Relaxed structures: Hf4SSe7

In Hf4SSe7, one Hf atom in 8 (site 3 of 4) was replaced by Zr, Nb or Ta. All runs used one cell of 24 atoms, in which the atoms and the lattice relaxed.

Zr substituting for Hf (site 3 of 4) in Hf4SSe7 (Pm), 1 in 8, relaxed in r2SCAN+D3(BJ):
24
Lattice="-6.4857 3.7458 0.003 6.4857 3.7458 -0.003 0.0056 -3.7458 -12.3337" pbc="T T T"
Se 1.078 -1.873 -10.796
Se -2.147 0.009 -10.81
Se 4.338 -0.009 -10.813
Se 1.065 1.873 -10.797
Se 2.164 0 -7.72
Se -1.073 1.873 -7.713
Se 5.412 1.873 -7.716
Se 2.164 3.746 -7.72
Hf 0.006 0 -6.153
Hf -3.238 1.873 -6.162
Hf 3.248 1.873 -6.165
Hf 0.006 3.746 -6.153
Se -2.161 0 -4.602
Se -5.394 1.873 -4.593
Se 1.092 1.873 -4.596
Se -2.161 3.746 -4.602
Se -1.066 1.873 -1.603
Se -1.084 5.619 -1.593
S 2.149 3.724 -1.423
S -4.337 3.767 -1.42
Zr -3.258 1.873 -0.059
Hf 3.221 1.873 -0.052
Hf 0.016 0 -0.038
Hf 0.016 3.746 -0.038

Zr substituting for Hf (site 3 of 4) in Hf4SSe7 (Pm), 1 in 8, relaxed in rVV10:
24
Lattice="-6.5599 3.7888 0.0029 6.5599 3.7888 -0.0029 0.0056 -3.7888 -12.3152" pbc="T T T"
Se -2.173 0.007 -10.764
Se 4.387 -0.007 -10.767
Se 1.091 -1.894 -10.749
Se 1.078 1.894 -10.749
Se 2.187 0 -7.743
Se -1.085 1.894 -7.733
Se 5.475 1.894 -7.737
Se 2.187 3.789 -7.743
Hf -3.275 1.894 -6.154
Hf 3.285 1.894 -6.157
Hf 0.006 0 -6.142
Hf 0.006 3.789 -6.142
Se -2.188 0 -4.563
Se -5.455 1.894 -4.552
Se 1.105 1.894 -4.555
Se -2.188 3.789 -4.563
Se -1.082 1.894 -1.634
Se -1.096 5.683 -1.624
S -4.386 3.809 -1.438
S 2.174 3.769 -1.441
Zr -3.292 1.894 -0.067
Hf 3.257 1.894 -0.059
Hf 0.018 -0.002 -0.039
Hf 0.018 3.79 -0.039

Nb substituting for Hf (site 3 of 4) in Hf4SSe7 (Pm), 1 in 8, spin-polarized, relaxed in r2SCAN+D3(BJ):
24
Lattice="-6.4309 3.7143 -0.0011 6.4309 3.7143 0.0011 -0.0021 -3.7143 -12.3256" pbc="T T T"
Se 1.065 -1.857 -10.784
Se -2.153 -0.019 -10.805
Se 4.278 0.019 -10.804
Se 1.083 1.857 -10.781
Se 2.139 0.003 -7.728
Se -1.069 1.857 -7.726
Se 5.358 1.857 -7.721
Se 2.139 3.712 -7.728
Hf -3.218 1.857 -6.165
Hf 3.213 1.857 -6.154
Hf -0.002 0 -6.149
Hf -0.002 3.715 -6.149
Se -2.152 0.003 -4.587
Se -5.355 1.857 -4.582
Se 1.072 1.857 -4.575
Se -2.152 3.712 -4.587
Se -1.113 1.857 -1.593
Se -1.07 5.571 -1.613
S -4.269 3.683 -1.421
S 2.162 3.745 -1.42
Hf 0.028 0 -0.051
Hf 3.194 1.857 -0.066
Hf 0.028 3.714 -0.051
Nb 3.205 5.571 -0.015

Nb substituting for Hf (site 3 of 4) in Hf4SSe7 (Pm), 1 in 8, spin-polarized, relaxed in rVV10:
24
Lattice="-6.5057 3.7572 -0.0011 6.5057 3.7572 0.0011 -0.0021 -3.7572 -12.3233" pbc="T T T"
Se 1.078 -1.879 -10.752
Se -2.178 -0.02 -10.773
Se 4.328 0.02 -10.772
Se 1.094 1.879 -10.748
Se 2.163 0.004 -7.759
Se -1.081 1.879 -7.756
Se 2.163 3.754 -7.759
Se 5.42 1.879 -7.749
Hf -3.256 1.879 -6.166
Hf 3.25 1.879 -6.152
Hf -0.002 0 -6.146
Hf -0.002 3.758 -6.146
Se -2.179 0.004 -4.556
Se -2.179 3.753 -4.556
Se -5.416 1.879 -4.55
Se 1.085 1.879 -4.541
Se -1.131 1.879 -1.625
Se -1.083 5.636 -1.646
S -4.317 3.724 -1.442
S 2.189 3.791 -1.441
Hf 0.033 0.001 -0.057
Hf 3.228 1.879 -0.078
Hf 0.033 3.756 -0.057
Nb 3.244 5.636 -0.006

Ta substituting for Hf (site 3 of 4) in Hf4SSe7 (Pm), 1 in 8, spin-polarized, relaxed in r2SCAN+D3(BJ):
24
Lattice="-6.4221 3.7086 -0.0023 6.4221 3.7086 0.0023 -0.0044 -3.7086 -12.3447" pbc="T T T"
Se 1.063 -1.854 -10.803
Se -2.159 -0.032 -10.826
Se 4.263 0.032 -10.824
Se 1.097 1.854 -10.8
Se 2.135 0.002 -7.739
Se -1.069 1.854 -7.738
Se 5.35 1.854 -7.731
Se 2.135 3.706 -7.739
Hf -0.004 0 -6.158
Hf -3.215 1.854 -6.174
Hf 3.207 1.854 -6.163
Hf -0.004 3.709 -6.158
Se -2.15 0.003 -4.594
Se -5.35 1.854 -4.59
Se 1.069 1.854 -4.581
Se -2.15 3.706 -4.594
Se -1.126 1.854 -1.593
Se -1.069 5.563 -1.617
S -4.251 3.657 -1.422
S 2.171 3.76 -1.42
Hf 3.195 1.854 -0.06
Hf 0.025 0 -0.05
Hf 0.025 3.708 -0.05
Ta 3.191 5.563 -0.021

Ta substituting for Hf (site 3 of 4) in Hf4SSe7 (Pm), 1 in 8, spin-polarized, relaxed in rVV10:
24
Lattice="-6.4942 3.7516 0.0007 6.4942 3.7516 -0.0007 0.0013 -3.7516 -12.3415" pbc="T T T"
Se 1.08 -1.876 -10.768
Se -2.18 -0.032 -10.792
Se 4.314 0.032 -10.793
Se 1.113 1.876 -10.765
Se 2.16 0.003 -7.77
Se -1.077 1.876 -7.767
Se 5.414 1.876 -7.762
Se 2.16 3.749 -7.77
Hf 0 0 -6.154
Hf -3.247 1.876 -6.174
Hf 3.247 1.876 -6.163
Hf 0 3.752 -6.154
Se -2.172 0.003 -4.562
Se -5.404 1.876 -4.554
Se -2.172 3.748 -4.562
Se 1.086 1.876 -4.547
Se -1.082 5.627 -1.653
Se -1.139 1.876 -1.627
S -4.294 3.697 -1.439
S 2.2 3.807 -1.44
Hf 0.024 0.001 -0.052
Hf 3.228 1.876 -0.07
Hf 0.024 3.75 -0.052
Ta 3.223 5.627 -0.024
